Relaxed structures: Sn4Se3S5

Sheets with different numbers of (001) layers were taken from layered Sn4Se3S5, stacked as in the bulk. Indices refer to the conventional cell of the ordered crystal (Cm). On the hexagonal axes of the simpler crystal in which S and Se aren't told apart, (001) is of the type {0001}. Each sheet stands free in vacuum, and its atoms and in-plane lattice relaxed.

Sn4Se3S5 (Cm), relaxed in PBE+D3(BJ) (VASP):
{"group": "Cm", "cell": {"a": 12.918, "b": 7.466, "c": 5.9, "beta": 90.35}, "sites": [["S", "2a", 0.1661, 0.5, 0.7482], ["S", "4b", 0.0845, 0.2511, 0.2452], ["S", "4b", 0.4164, 0.2511, 0.7511], ["Se", "2a", 0.1648, 0, 0.7219], ["Se", "2a", 0.333, 0.5, 0.2743], ["Se", "2a", 0.3343, 0, 0.2714], ["Sn", "2a", 0.0011, 0.5, 0.9967], ["Sn", "2a", 0.4999, 0.5, 0.0021], ["Sn", "4b", 0.2495, 0.2513, 0.9965]]}

A sheet of Sn4Se3S5 (Cm), 1 layer, relaxed in PBE+D3(BJ) (VASP):
12
Lattice="7.4425 0.0002 0 -3.715 6.449 0 0 0 16.2594" pbc="T T F"
Se 3.728 2.147 6.5
Se -1.853 5.373 6.492
S -0.005 2.15 6.672
S 1.862 5.38 6.672
Sn 0 0 8.13
Sn -1.848 3.229 8.134
Sn 1.855 3.23 8.129
Sn 0.007 6.439 8.134
S 1.864 1.072 9.593
S 0.001 4.301 9.601
S 3.729 4.299 9.593
Se 5.582 1.076 9.775

A sheet of Sn4Se3S5 (Cm), 2 layers, relaxed in PBE+D3(BJ) (VASP):
24
Lattice="7.4491 0.0001 0 -3.7184 6.4547 0 0 0 22.16" pbc="T T F"
Se 3.733 2.148 6.489
Se -1.85 5.375 6.48
S -0.009 2.159 6.651
S 1.855 5.385 6.651
Sn 7.447 0.001 8.098
Sn -1.851 3.232 8.126
Sn 1.853 3.235 8.107
Sn 0.006 6.445 8.126
S 1.856 1.078 9.571
S 0.004 4.303 9.587
S 3.723 4.309 9.571
Se 5.597 1.071 9.753
Se 3.694 2.171 12.426
Se -1.88 5.392 12.41
S -0.027 2.172 12.59
S 1.835 5.394 12.59
Sn 3.696 0.005 14.05
Sn 7.423 0.015 14.041
Sn 5.571 3.249 14.05
Sn 1.826 3.25 14.06
S 1.835 1.084 15.511
S -0.029 4.322 15.52
S 3.707 4.323 15.511
Se 5.561 1.092 15.685
